Computed properties of Ru3Ni3Ge2Si2 (Cm)

Ru3Ni3Ge2Si2 was built from Co3Ni3Ge2Si2 (Cm; itself made from Co3Ge2 by substitution) by replacing Co by Ru.

We optimised the atoms and lattice with plane-wave r2SCAN, keeping the symmetry. We then ran the hybrid HSE06 on the result. For comparison we relaxed it with PBEsol and the machine-learned potential PET-OMat-S.

Computing times, on virtual CPUs of a shared AMD EPYC server
Method | k-points | One run
r2SCAN | 9×9×9 | 3.8 min on 2 CPUs
PBEsol | 9×9×9 | 2.4 min on 2 CPUs
r2SCAN (second run) | 9×9×9 | 2.3 min on 2 CPUs
HSE06 | 9×9×9 | 2.6 min on 16 CPUs
PET-OMat-S | n/a | under 1 s on 1 CPU
One run is the wall time to compute the 10-atom cell from scratch, at fixed geometry with those k-points, plus any analysis of its bands, orbitals and charges, which differs between methods.

The properties listed below are for a state with no moment on Ni. HSE06 tends to make a metal's bands too wide and its moments too large, so a GGA is often nearer to measurement. The density of states is a broadened average over interpolated bands, and can be 20% or more from the value at the Fermi level itself.

{"space_group": "Cm (No. 8)", "abc_angstrom": [12.398, 3.838, 6.922], "angles": [90, 123.54, 90], "sites": [["Si", "2a", 0.0248, 0, 0.03], ["Si", "2a", 0.2176, 0, 0.5405], ["Ru", "2a", 0.3748, 0, 0.9519], ["Ru", "2a", 0.8731, 0, 0.6147], ["Ru", "2a", 0.2649, 0, 0.2467], ["Ni", "2a", 0.1252, 0, 0.804], ["Ni", "2a", 0.6962, 0, 0.6866], ["Ni", "2a", 0.6247, 0, 0.2755], ["Ge", "2a", 0.4897, 0, 0.5885], ["Ge", "2a", 0.8091, 0, 0.095]]}

At 0 K, PET-OMat-S finds no imaginary vibration in a supercell of 80 atoms.

Property | r2SCAN | HSE06 | PBEsol | PET-OMat-S
Formation energy (eV/atom) | −0.256 | n/a | −0.301 | −0.249
Volume per atom (Å³) | 13.72 | n/a | 13.55 | 14.06
Bulk modulus (GPa) | n/a | n/a | n/a | 160
Density of states at E_F (states/eV per atom) | 0.66 | 0.39 | 0.69 | n/a

It has no band gap in r2SCAN, and the states at the Fermi level are mainly Ru d and Ni d. It has none in HSE06 either.